Relaxed structures: HfZrSi2O8

One point defect at a time was put into HfZrSi2O8: O vacancy (site 1 of 2); Si vacancy (site 1 of 2); Si vacancy (site 2 of 2). The perfect cell has 36 atoms. Its lattice was held, and the atoms relaxed.

A neutral O vacancy (site 1 of 2) in HfZrSi2O8 (I-4m2), 36-atom cell, relaxed in PBE (GPAW):
35
Lattice="0 6.6662 0 6.6662 0 0 3.3331 3.3331 -9.0449" pbc="T T T"
O 5.446 3.349 -8.651
O 7.886 3.349 -8.651
O 5.441 6.633 -7.967
O 7.892 6.633 -7.967
Si 6.666 3.338 -7.538
Hf 3.333 6.676 -7.541
O 3.333 4.578 -7.117
O 3.333 8.787 -7.136
O 6.666 4.556 -6.432
O 6.666 8.776 -6.447
Zr 6.666 6.671 -6.073
Si 3.333 3.344 -6.031
O 2.106 6.721 -5.601
O 4.56 6.721 -5.601
O 2.104 3.335 -4.934
O 4.563 3.335 -4.934
Hf 6.666 3.331 -4.522
Si 3.333 6.726 -4.498
O 6.666 5.43 -4.102
O 6.666 7.904 -4.108
O 3.333 5.47 -3.422
O 3.333 1.25 -3.324
Zr 3.333 3.376 -3.019
Si 6.666 6.671 -3.02
O 1.234 3.322 -2.596
O 5.432 3.322 -2.596
O 1.233 6.676 -1.917
O 5.433 6.676 -1.917
Si 6.666 3.335 -1.502
Hf 3.333 6.604 -1.483
O 3.333 4.518 -1.101
O 6.666 2.105 -0.409
O 6.666 4.569 -0.412
Si 3.333 3.125 -0.099
Zr 0 0.007 -0.002

A neutral Si vacancy (site 2 of 2) in HfZrSi2O8 (I-4m2), 36-atom cell, spin-polarized, relaxed in PBE (GPAW):
{"group": "I-4m2", "cell": {"a": 6.666, "c": 18.09}, "sites": [["Hf", "2c", 0, 0.5, 0.25], ["Hf", "4f", 0, 0.5, 0.5814], ["O", "8i", 0, 0.1844, 0.894], ["O", "8i", 0, 0.185, 0.5667], ["O", "8i", 0, 0.1855, 0.2268], ["O", "8i", 0, 0.3152, 0.6893], ["O", "8i", 0, 0.3161, 0.0222], ["O", "8i", 0, 0.3168, 0.356], ["Si", "2d", 0, 0.5, 0.75], ["Si", "4e", 0, 0, 0.1669], ["Si", "4f", 0, 0.5, 0.083], ["Zr", "2a", 0, 0, 0], ["Zr", "4e", 0, 0, 0.3357]]}
